Relaxed structures: TiIr

Shear strain was applied to TiIr between [001] and [100]. The strain is the decrease of the right angle between them, in hundredths of a radian. Only the atoms relaxed in the strained cells.

TiIr (P4/mmm), unstable to distortion according to a learned potential, relaxed in r2SCAN (our DFT code):
{"group": "P4/mmm", "cell": {"a": 2.92, "c": 3.488}, "sites": [["Ir", "1d", 0.5, 0.5, 0.5], ["Ti", "1a", 0, 0, 0]]}

TiIr (P4/mmm), unstable to distortion according to a learned potential, relaxed in N12 (VASP):
{"group": "P4/mmm", "cell": {"a": 2.898, "c": 3.473}, "sites": [["Ir", "1d", 0.5, 0.5, 0.5], ["Ti", "1a", 0, 0, 0]]}

TiIr (P4/mmm), unstable to distortion according to a learned potential, relaxed in LDA (Quantum ESPRESSO):
{"group": "P4/mmm", "cell": {"a": 2.879, "c": 3.444}, "sites": [["Ir", "1d", 0.5, 0.5, 0.5], ["Ti", "1a", 0, 0, 0]]}

TiIr (P4/mmm), unstable to distortion according to a learned potential, relaxed in r2SCAN+rVV10 (VASP):
{"group": "P4/mmm", "cell": {"a": 2.918, "c": 3.482}, "sites": [["Ir", "1d", 0.5, 0.5, 0.5], ["Ti", "1a", 0, 0, 0]]}

TiIr (P4/mmm), unstable to distortion according to a learned potential, relaxed in HSE06 (our DFT code):
{"group": "P4/mmm", "cell": {"a": 2.909, "c": 3.484}, "sites": [["Ir", "1d", 0.5, 0.5, 0.5], ["Ti", "1a", 0, 0, 0]]}

TiIr (P4/mmm), unstable to distortion according to a learned potential, relaxed in HSE12s+SOC (our DFT code):
{"group": "P4/mmm", "cell": {"a": 2.902, "c": 3.486}, "sites": [["Ir", "1d", 0.5, 0.5, 0.5], ["Ti", "1a", 0, 0, 0]]}

TiIr (P4/mmm), +1.8% shear strain between [001] and [100], relaxed in r2SCAN (our DFT code):
{"group": "P2/m", "cell": {"a": 2.92, "b": 2.92, "c": 3.489, "beta": 91.03}, "sites": [["Ir", "1h", 0.5, 0.5, 0.5], ["Ti", "1a", 0, 0, 0]]}

TiIr (P4/mmm), +1.8% shear strain between [001] and [100], relaxed in PBEsol (our DFT code):
{"group": "P2/m", "cell": {"a": 2.899, "b": 2.899, "c": 3.475, "beta": 91.03}, "sites": [["Ir", "1h", 0.5, 0.5, 0.5], ["Ti", "1a", 0, 0, 0]]}

TiIr (P4/mmm), +1.8% shear strain between [001] and [100], relaxed in N12 (VASP):
{"group": "P2/m", "cell": {"a": 2.898, "b": 2.898, "c": 3.473, "beta": 91.03}, "sites": [["Ir", "1h", 0.5, 0.5, 0.5], ["Ti", "1a", 0, 0, 0]]}

TiIr (P4/mmm), +1.8% shear strain between [001] and [100], relaxed in LDA (Quantum ESPRESSO):
{"group": "P2/m", "cell": {"a": 2.879, "b": 2.879, "c": 3.444, "beta": 91.03}, "sites": [["Ir", "1h", 0.5, 0.5, 0.5], ["Ti", "1a", 0, 0, 0]]}

TiIr (P4/mmm), +1.8% shear strain between [001] and [100], relaxed in r2SCAN+rVV10 (VASP):
{"group": "P2/m", "cell": {"a": 2.918, "b": 2.918, "c": 3.482, "beta": 91.03}, "sites": [["Ir", "1h", 0.5, 0.5, 0.5], ["Ti", "1a", 0, 0, 0]]}

TiIr (P4/mmm), +1.8% shear strain between [001] and [100], relaxed in HSE06 (our DFT code):
{"group": "P2/m", "cell": {"a": 2.91, "b": 2.91, "c": 3.484, "beta": 91.03}, "sites": [["Ir", "1h", 0.5, 0.5, 0.5], ["Ti", "1a", 0, 0, 0]]}

TiIr (P4/mmm), +1.8% shear strain between [001] and [100], relaxed in HSE12s+SOC (our DFT code):
{"group": "P2/m", "cell": {"a": 2.902, "b": 2.902, "c": 3.486, "beta": 91.03}, "sites": [["Ir", "1h", 0.5, 0.5, 0.5], ["Ti", "1a", 0, 0, 0]]}

TiIr (P4/mmm), +3.6% shear strain between [001] and [100], relaxed in r2SCAN (our DFT code):
{"group": "P2/m", "cell": {"a": 2.92, "b": 2.92, "c": 3.489, "beta": 92.06}, "sites": [["Ir", "1h", 0.5, 0.5, 0.5], ["Ti", "1a", 0, 0, 0]]}

TiIr (P4/mmm), +3.6% shear strain between [001] and [100], relaxed in PBEsol (our DFT code):
{"group": "P2/m", "cell": {"a": 2.899, "b": 2.899, "c": 3.476, "beta": 92.06}, "sites": [["Ir", "1h", 0.5, 0.5, 0.5], ["Ti", "1a", 0, 0, 0]]}

TiIr (P4/mmm), +3.6% shear strain between [001] and [100], relaxed in N12 (VASP):
{"group": "P2/m", "cell": {"a": 2.898, "b": 2.898, "c": 3.474, "beta": 92.06}, "sites": [["Ir", "1h", 0.5, 0.5, 0.5], ["Ti", "1a", 0, 0, 0]]}

TiIr (P4/mmm), +3.6% shear strain between [001] and [100], relaxed in LDA (Quantum ESPRESSO):
{"group": "P2/m", "cell": {"a": 2.879, "b": 2.879, "c": 3.444, "beta": 92.06}, "sites": [["Ir", "1h", 0.5, 0.5, 0.5], ["Ti", "1a", 0, 0, 0]]}

TiIr (P4/mmm), +3.6% shear strain between [001] and [100], relaxed in r2SCAN+rVV10 (VASP):
{"group": "P2/m", "cell": {"a": 2.919, "b": 2.918, "c": 3.483, "beta": 92.06}, "sites": [["Ir", "1h", 0.5, 0.5, 0.5], ["Ti", "1a", 0, 0, 0]]}

TiIr (P4/mmm), +3.6% shear strain between [001] and [100], relaxed in HSE06 (our DFT code):
{"group": "P2/m", "cell": {"a": 2.91, "b": 2.91, "c": 3.484, "beta": 92.06}, "sites": [["Ir", "1h", 0.5, 0.5, 0.5], ["Ti", "1a", 0, 0, 0]]}

TiIr (P4/mmm), +3.6% shear strain between [001] and [100], relaxed in HSE12s+SOC (our DFT code):
{"group": "P2/m", "cell": {"a": 2.902, "b": 2.902, "c": 3.487, "beta": 92.06}, "sites": [["Ir", "1h", 0.5, 0.5, 0.5], ["Ti", "1a", 0, 0, 0]]}

TiIr (P4/mmm), +5.4% shear strain between [001] and [100], relaxed in r2SCAN (our DFT code):
{"group": "P2/m", "cell": {"a": 2.921, "b": 2.92, "c": 3.49, "beta": 93.09}, "sites": [["Ir", "1h", 0.5, 0.5, 0.5], ["Ti", "1a", 0, 0, 0]]}

TiIr (P4/mmm), +5.4% shear strain between [001] and [100], relaxed in PBEsol (our DFT code):
{"group": "P2/m", "cell": {"a": 2.9, "b": 2.899, "c": 3.477, "beta": 93.09}, "sites": [["Ir", "1h", 0.5, 0.5, 0.5], ["Ti", "1a", 0, 0, 0]]}

TiIr (P4/mmm), +5.4% shear strain between [001] and [100], relaxed in N12 (VASP):
{"group": "P2/m", "cell": {"a": 2.899, "b": 2.898, "c": 3.475, "beta": 93.09}, "sites": [["Ir", "1h", 0.5, 0.5, 0.5], ["Ti", "1a", 0, 0, 0]]}

TiIr (P4/mmm), +5.4% shear strain between [001] and [100], relaxed in LDA (Quantum ESPRESSO):
{"group": "P2/m", "cell": {"a": 2.88, "b": 2.879, "c": 3.445, "beta": 93.09}, "sites": [["Ir", "1h", 0.5, 0.5, 0.5], ["Ti", "1a", 0, 0, 0]]}

TiIr (P4/mmm), +5.4% shear strain between [001] and [100], relaxed in r2SCAN+rVV10 (VASP):
{"group": "P2/m", "cell": {"a": 2.919, "b": 2.918, "c": 3.483, "beta": 93.09}, "sites": [["Ir", "1h", 0.5, 0.5, 0.5], ["Ti", "1a", 0, 0, 0]]}

TiIr (P4/mmm), +5.4% shear strain between [001] and [100], relaxed in HSE06 (our DFT code):
{"group": "P2/m", "cell": {"a": 2.911, "b": 2.91, "c": 3.485, "beta": 93.09}, "sites": [["Ir", "1h", 0.5, 0.5, 0.5], ["Ti", "1a", 0, 0, 0]]}

TiIr (P4/mmm), +5.4% shear strain between [001] and [100], relaxed in HSE12s+SOC (our DFT code):
{"group": "P2/m", "cell": {"a": 2.903, "b": 2.902, "c": 3.487, "beta": 93.09}, "sites": [["Ir", "1h", 0.5, 0.5, 0.5], ["Ti", "1a", 0, 0, 0]]}
